Relaxed structures: Ba2LaTaO6

In Ba2LaTaO6, one Ta atom in 4 was replaced by Re or Ir. All runs used one cell of 40 atoms, in which the atoms and the lattice relaxed.

Re substituting for Ta in Ba2LaTaO6 (R-3), 1 in 4, spin-polarized, relaxed in r2SCAN:
{"group": "R-3", "cell": {"a": 12.288, "c": 14.781}, "sites": [["Ba", "6c", 0, 0, 0.2518], ["Ba", "18f", 0.0038, 0.5029, 0.2523], ["La", "3a", 0, 0, 0], ["La", "9e", 0, 0.5, 0], ["O", "18f", 0.0131, 0.7857, 0.7594], ["O", "18f", 0.0217, 0.2895, 0.7506], ["O", "18f", 0.0546, 0.9038, 0.4244], ["O", "18f", 0.0568, 0.1832, 0.9101], ["Re", "3b", 0, 0, 0.5], ["Ta", "9d", 0, 0.5, 0.5]]}

Re substituting for Ta in Ba2LaTaO6 (R-3), 1 in 4, spin-polarized, relaxed in PBEsol:
{"group": "R-3", "cell": {"a": 12.214, "c": 14.638}, "sites": [["Ba", "6c", 0, 0, 0.2521], ["Ba", "18f", 0.0044, 0.5035, 0.253], ["La", "3a", 0, 0, 0], ["La", "9e", 0, 0.5, 0], ["O", "18f", 0.0124, 0.7876, 0.7594], ["O", "18f", 0.0226, 0.2922, 0.7489], ["O", "18f", 0.0535, 0.1829, 0.9105], ["O", "18f", 0.0536, 0.903, 0.4238], ["Re", "3b", 0, 0, 0.5], ["Ta", "9d", 0, 0.5, 0.5]]}

Re substituting for Ta in Ba2LaTaO6 (R-3), 1 in 4, spin-polarized, relaxed in r2SCAN+D3(BJ)-ATM:
{"group": "R-3", "cell": {"a": 12.264, "c": 14.743}, "sites": [["Ba", "6c", 0, 0, 0.2517], ["Ba", "18f", 0.004, 0.503, 0.2522], ["La", "3a", 0, 0, 0], ["La", "9e", 0, 0.5, 0], ["O", "18f", 0.0128, 0.7857, 0.7596], ["O", "18f", 0.0219, 0.2898, 0.7503], ["O", "18f", 0.0547, 0.9039, 0.4244], ["O", "18f", 0.0563, 0.1831, 0.9101], ["Re", "3b", 0, 0, 0.5], ["Ta", "9d", 0, 0.5, 0.5]]}

Ir substituting for Ta in Ba2LaTaO6 (R-3), 1 in 4, spin-polarized, relaxed in r2SCAN:
{"group": "R-3", "cell": {"a": 12.276, "c": 14.783}, "sites": [["Ba", "6c", 0, 0, 0.2516], ["Ba", "18f", 0.0054, 0.5042, 0.252], ["Ir", "3b", 0, 0, 0.5], ["La", "3a", 0, 0, 0], ["La", "9e", 0, 0.5, 0], ["O", "18f", 0.0114, 0.784, 0.7609], ["O", "18f", 0.0234, 0.2894, 0.7487], ["O", "18f", 0.0552, 0.1828, 0.9094], ["O", "18f", 0.0593, 0.9071, 0.4248], ["Ta", "9d", 0, 0.5, 0.5]]}

Ir substituting for Ta in Ba2LaTaO6 (R-3), 1 in 4, spin-polarized, relaxed in PBEsol:
{"group": "R-3", "cell": {"a": 12.188, "c": 14.664}, "sites": [["Ba", "6c", 0, 0, 0.2508], ["Ba", "18f", 0.0063, 0.5052, 0.2526], ["Ir", "3b", 0, 0, 0.5], ["La", "3a", 0, 0, 0], ["La", "9e", 0, 0.5, 0], ["O", "18f", 0.0099, 0.7852, 0.7618], ["O", "18f", 0.0248, 0.292, 0.7467], ["O", "18f", 0.0515, 0.1823, 0.9096], ["O", "18f", 0.0594, 0.9078, 0.4235], ["Ta", "9d", 0, 0.5, 0.5]]}

Ir substituting for Ta in Ba2LaTaO6 (R-3), 1 in 4, spin-polarized, relaxed in r2SCAN+D3(BJ)-ATM:
{"group": "R-3", "cell": {"a": 12.25, "c": 14.74}, "sites": [["Ba", "6c", 0, 0, 0.2516], ["Ba", "18f", 0.0055, 0.5043, 0.252], ["Ir", "3b", 0, 0, 0.5], ["La", "3a", 0, 0, 0], ["La", "9e", 0, 0.5, 0], ["O", "18f", 0.0112, 0.7843, 0.761], ["O", "18f", 0.0235, 0.2898, 0.7485], ["O", "18f", 0.0547, 0.1828, 0.9095], ["O", "18f", 0.0592, 0.907, 0.4247], ["Ta", "9d", 0, 0.5, 0.5]]}
